Relaxed structures: Nb3Al

In Nb3Al, one Al atom in 8 was replaced by Ni or Pb. All runs used one cell of 32 atoms, in which the atoms and the lattice relaxed.

Ni substituting for Al in Nb3Al (Pm-3n), 1 in 8, relaxed in r2SCAN:
{"group": "Im-3", "cell": {"a": 10.337}, "sites": [["Al", "6b", 0, 0, 0.5], ["Al", "8c", 0.25, 0.25, 0.25], ["Nb", "24g", 0, 0.123, 0.2486], ["Nb", "24g", 0, 0.3737, 0.2497], ["Ni", "2a", 0, 0, 0]]}

Ni substituting for Al in Nb3Al (Pm-3n), 1 in 8, relaxed in PBEsol:
{"group": "Im-3", "cell": {"a": 10.258}, "sites": [["Al", "6b", 0, 0, 0.5], ["Al", "8c", 0.25, 0.25, 0.25], ["Nb", "24g", 0, 0.1233, 0.2479], ["Nb", "24g", 0, 0.3739, 0.2499], ["Ni", "2a", 0, 0, 0]]}

Pb substituting for Al in Nb3Al (Pm-3n), 1 in 8, relaxed in r2SCAN:
{"group": "Im-3", "cell": {"a": 10.411}, "sites": [["Al", "6b", 0, 0, 0.5], ["Al", "8c", 0.25, 0.25, 0.25], ["Nb", "24g", 0, 0.1283, 0.2575], ["Nb", "24g", 0, 0.3735, 0.2496], ["Pb", "2a", 0, 0, 0]]}

Pb substituting for Al in Nb3Al (Pm-3n), 1 in 8, relaxed in PBEsol:
{"group": "Im-3", "cell": {"a": 10.331}, "sites": [["Al", "6b", 0, 0, 0.5], ["Al", "8c", 0.25, 0.25, 0.25], ["Nb", "24g", 0, 0.1281, 0.2573], ["Nb", "24g", 0, 0.3734, 0.2495], ["Pb", "2a", 0, 0, 0]]}
